Relaxed structures: Li3N

In Li3N, a fraction x of the N atoms was replaced by P. Every composition used one cell of 12 atoms with 3 of these sites, and the atoms and the lattice relaxed.

Li3N (P6/mmm), relaxed in r2SCAN+D3(BJ) (GPAW):
{"group": "P6/mmm", "cell": {"a": 3.603, "c": 3.845}, "sites": [["Li", "1b", 0, 0, 0.5], ["Li", "2c", "1/3", "2/3", 0], ["N", "1a", 0, 0, 0]]}

Li9PN2 (R-3m), unstable to distortion according to a learned potential, relaxed in r2SCAN+D3(BJ) (GPAW):
{"group": "R-3m", "cell": {"a": 6.714, "c": 12.359}, "sites": [["Li", "3b", 0, 0, 0.5], ["Li", "6c", 0, 0, 0.188], ["Li", "18f", 0, 0.3503, 0], ["N", "6c", 0, 0, 0.3402], ["P", "3a", 0, 0, 0]]}

Li3P (P6/mmm), relaxed in PBEsol (VASP):
{"group": "P6/mmm", "cell": {"a": 4.352, "c": 4.737}, "sites": [["Li", "1b", 0, 0, 0.5], ["Li", "2c", "1/3", "2/3", 0], ["P", "1a", 0, 0, 0]]}

Li3P (P6/mmm), relaxed in r2SCAN+D3(BJ) (GPAW):
{"group": "P6/mmm", "cell": {"a": 4.353, "c": 4.721}, "sites": [["Li", "1b", 0, 0, 0.5], ["Li", "2c", "1/3", "2/3", 0], ["P", "1a", 0, 0, 0]]}
